Crystal record: NdMnSi3 (P63/mmc)

The starting structure is that of PrTiGe3 (P63/mmc), with Pr replaced by Nd, Ti replaced by Mn, and Ge replaced by Si.

Method
VASP relaxed the atoms and the lattice in PBE, with PBE PAW potentials (Si, Mn_pv, Nd_3), a 520 eV cutoff, Gaussian smearing of 0.1 eV and 5×5×5 k-points along the computed cell's own vectors. The spins are collinear and spin–orbit coupling is left out, so no moment has an orbital part. An atom's moment is the part within a sphere round it, so the atoms' moments needn't add up to the cell's. In a test, such moments on V to Ni lay typically 0.2 to 0.4 μB from measured ordered moments. In a test, a search of spin orders like the one below ended with antiparallel spins for three in four known antiferromagnets, and with parallel ones for seven in eight ferromagnets.

Computing times, on virtual CPUs of a shared Intel Xeon server
Method | k-points | Work | Runs | Total CPU time
PBE (VASP) | 5×5×5 | 1 cell of 10 atoms, relaxed | 7 | 2.5 h
A total includes any relaxation, mostly from another method's geometry, and further runs for band edges, spin states, other properties or references, whose cells and meshes can differ.

The 4f electrons of Nd are frozen in the core, as in Nd³⁺, so no computed moment includes theirs. By Hund's rules the free ion has 3.27 μB, from spin and orbit together, and a crystal's field can lower that. The PBE formation energy is against the pure elements, each relaxed by the same method, and has no fitted corrections. In a test on known compounds, such values lay typically 0.05 eV per atom from measured enthalpies, and over 0.18 in one case of ten. It doesn't show whether the crystal is stable against other compounds.

Structure
The crystal is hexagonal, P63/mmc (No. 194), with a = 5.904 Å, c = 5.536 Å. These and the sites are of the conventional cell, and the computed one has 10 atoms.

Element | Site | Position | Spin moment in PBE, without the 4f electrons of Nd (μB)
Si | 6h | 0.3896, 0.1948, 1/4 | −0.04
Mn | 2a | 0, 0, 0 | 1.57
Nd | 2c | 1/3, 2/3, 1/4 | −0.02

Results
Net spin moment of the 10-atom cell, without the 4f electrons of Nd: PBE gives 2.72 μB
Formation energy: PBE gives −0.476 eV/atom
Volume: PBE gives 16.71 Å³ per atom

In PBE the state given has parallel spins, and no gap or one of under 0.1 eV. Its spins started with sizes of 4 μB on Mn. The crystal was first relaxed from a start with parallel spins, and two other patterns of signs were then tried at that geometry. The first state is the one given. The nearest other had antiparallel spins that cancel, and lay 23 meV per atom of Mn above it. An order that wasn't tried may lie lower. The relaxation kept the symmetry of the atoms and their starting spins. Any distortions of under 0.02 Å were then averaged out.